Relaxed structures: ZnF2

Films of ZnF2 with (110) faces were cut to different thicknesses. Each has the bulk's composition, and bare surfaces. The in-plane lattice was held at the bulk's, and all atoms relaxed.

The (110) surface of ZnF2 (P42/mnm), 6.7 Å film, relaxed in PBEsol (GPAW):
12
Lattice="3.1291 0 0 0 6.6727 0 0 0 18.9547" pbc="T T F"
F 0 0 6.361
Zn 1.565 0 7.483
F 1.565 2.096 7.729
F 1.565 4.577 7.729
Zn 0 3.336 8.063
F 0 0 8.944
F 0 3.336 10.011
Zn 0 0 10.892
F 1.565 1.241 11.226
F 1.565 5.432 11.226
Zn 1.565 3.336 11.472
F 0 3.336 12.594

The (110) surface of ZnF2 (P42/mnm), 10.0 Å film, relaxed in PBEsol (GPAW):
18
Lattice="3.1291 0 0 0 6.6727 0 0 0 22.2917" pbc="T T F"
F 0 0 6.539
F 1.565 2.105 7.643
F 1.565 4.568 7.643
Zn 1.565 0 7.68
Zn 0 3.336 7.864
F 0 0 9.118
F 0 3.336 9.839
Zn 0 0 11.146
F 1.565 1.331 11.146
Zn 1.565 3.336 11.146
F 1.565 5.342 11.146
F 0 3.336 12.452
F 0 0 13.173
Zn 0 3.336 14.428
Zn 1.565 0 14.612
F 1.565 2.105 14.648
F 1.565 4.568 14.648
F 0 0 15.753

The (110) surface of ZnF2 (P42/mnm), 13.3 Å film, relaxed in PBEsol (GPAW):
24
Lattice="3.1291 0 0 0 6.6727 0 0 0 25.6286" pbc="T T F"
F 0 0 6.445
Zn 1.565 0 7.578
F 1.565 2.103 7.682
F 1.565 4.57 7.682
Zn 0 3.336 7.952
F 0 0 9.022
F 0 3.336 9.922
Zn 0 0 11.013
F 1.565 1.318 11.114
F 1.565 5.355 11.114
Zn 1.565 3.336 11.27
F 0 3.336 12.549
F 0 0 13.08
Zn 1.565 0 14.358
F 1.565 2.018 14.514
F 1.565 4.654 14.514
Zn 0 3.336 14.616
F 0 0 15.707
F 0 3.336 16.607
Zn 0 0 17.676
F 1.565 1.233 17.947
F 1.565 5.439 17.947
Zn 1.565 3.336 18.051
F 0 3.336 19.184
